Relaxed structures: InGaSe2

In InGaSe2, one In atom in 7 was replaced by Co, Zn or Pb. All runs used one cell of 28 atoms, in which the atoms and the lattice relaxed.

Co substituting for In in InGaSe2 (R3m), 1 in 7, spin-polarized, relaxed in PBE+D3(BJ) (VASP):
{"group": "R3", "cell": {"a": 10.279, "c": 23.976}, "sites": [["Co", "3a", 0, 0, 0.1393], ["Ga", "3a", 0, 0, 0.2403], ["Ga", "9b", 0.0443, 0.234, 0.9231], ["Ga", "9b", 0.1462, 0.7144, 0.257], ["In", "9b", 0.0435, 0.2352, 0.8142], ["In", "9b", 0.1488, 0.7171, 0.1479], ["Se", "3a", 0, 0, 0.7555], ["Se", "3a", 0, 0, 0.9719], ["Se", "9b", 0.0498, 0.2398, 0.6382], ["Se", "9b", 0.051, 0.2391, 0.4224], ["Se", "9b", 0.149, 0.7132, 0.9634], ["Se", "9b", 0.1541, 0.7108, 0.7662]]}

Zn substituting for In in InGaSe2 (R3m), 1 in 7, relaxed in PBE+D3(BJ) (VASP):
{"group": "R3", "cell": {"a": 10.315, "c": 23.817}, "sites": [["Ga", "3a", 0, 0, 0.3251], ["Ga", "9b", 0.0474, 0.8093, 0.9811], ["Ga", "9b", 0.1436, 0.429, 0.3147], ["In", "9b", 0.0501, 0.8095, 0.0911], ["In", "9b", 0.1429, 0.4264, 0.4248], ["Se", "3a", 0, 0, 0.601], ["Se", "3a", 0, 0, 0.8143], ["Se", "9b", 0.0451, 0.8164, 0.4778], ["Se", "9b", 0.0471, 0.8125, 0.2705], ["Se", "9b", 0.1425, 0.4279, 0.6012], ["Se", "9b", 0.1444, 0.4283, 0.8144], ["Zn", "3a", 0, 0, 0.4288]]}
